Relaxed structures: TaNb5N6

One point defect at a time was put into TaNb5N6: N vacancy (site 3 of 4); Nb vacancy (site 1 of 3); Ta-on-Nb antisite (site 1 of 3). The perfect cell has 24 atoms. Its lattice was held, and the atoms relaxed.

TaNb5N6 (Pmm2), relaxed in PBE (VASP):
{"group": "Pmm2", "cell": {"a": 2.958, "b": 8.657, "c": 5.124}, "sites": [["N", "1a", 0, 0, 0.3332], ["N", "1c", 0.5, 0, 0.8335], ["N", "2g", 0, 0.3335, 0.3353], ["N", "2h", 0.5, 0.334, 0.8314], ["Nb", "1d", 0.5, 0.5, 0.1675], ["Nb", "2g", 0, 0.1662, 0.6666], ["Nb", "2h", 0.5, 0.1668, 0.1667], ["Ta", "1b", 0, 0.5, 0.6657]]}

A neutral N vacancy (site 3 of 4) in TaNb5N6 (Pmm2), 24-atom cell, relaxed in PBE (VASP):
{"group": "Amm2", "cell": {"a": 8.657, "b": 5.916, "c": 10.249}, "sites": [["N", "2a", 0, 0, 0.8333], ["N", "4c", 0.3319, 0, 0.3324], ["N", "4c", 0.3348, 0, 0.8326], ["N", "4d", 0, 0.2498, 0.5832], ["N", "8f", 0.3354, 0.2497, 0.0842], ["Nb", "4c", 0.1655, 0, 0.6667], ["Nb", "4c", 0.1675, 0, 0.1654], ["Nb", "4e", 0.5, 0.2497, 0.4162], ["Nb", "8f", 0.1681, 0.2482, 0.9172], ["Ta", "2b", 0.5, 0, 0.1674], ["Ta", "2b", 0.5, 0, 0.6672]]}

A neutral Nb vacancy (site 1 of 3) in TaNb5N6 (Pmm2), 24-atom cell, spin-polarized, relaxed in PBE (VASP):
23
Lattice="-5.9162 0 0 2.9581 0 5.1244 0 8.6571 0" pbc="T T T"
N -4.361 0.032 0.809
N -1.555 0.032 0.809
N -4.363 5.733 0.818
N -1.553 5.733 0.818
N -4.45 2.892 0.872
N -1.466 2.892 0.872
Nb 0 1.326 1.71
Nb -2.958 1.438 1.693
Ta -2.958 4.328 1.698
Ta 0 4.445 1.713
Nb -2.958 7.219 1.65
N -2.958 2.888 3.407
N 0 2.886 3.392
N -2.958 5.806 3.401
N -2.958 8.62 3.417
N 0 0.034 3.507
N 0 5.737 3.494
Nb -1.465 1.443 4.279
Nb 1.465 1.443 4.279
Nb -1.467 4.328 4.273
Nb 1.467 4.328 4.273
Nb -1.428 7.214 4.299
Nb 1.428 7.214 4.299

A neutral Ta-on-Nb antisite (site 1 of 3) in TaNb5N6 (Pmm2), 24-atom cell, relaxed in PBE (VASP):
24
Lattice="-5.9162 0 0 2.9581 0 5.1244 0 8.6571 0" pbc="T T T"
N -4.436 2.891 0.863
N -1.48 2.891 0.863
N -4.445 5.769 0.869
N -1.471 5.769 0.869
N -4.446 8.654 0.858
N -1.47 8.654 0.858
Nb -2.958 1.439 1.709
Nb 0 1.443 1.708
Ta -2.958 4.329 1.713
Ta 0 4.324 1.713
Nb -2.958 7.218 1.713
Ta 0 7.218 1.708
N -2.958 0.002 3.417
N -2.958 2.887 3.406
N 0 2.887 3.408
N -2.958 5.769 3.406
N 0 5.773 3.397
N 0 8.654 3.407
Nb -1.479 1.443 4.27
Nb 1.479 1.443 4.27
Nb -1.479 4.329 4.266
Nb 1.479 4.329 4.266
Nb -1.483 7.213 4.268
Nb 1.483 7.213 4.268
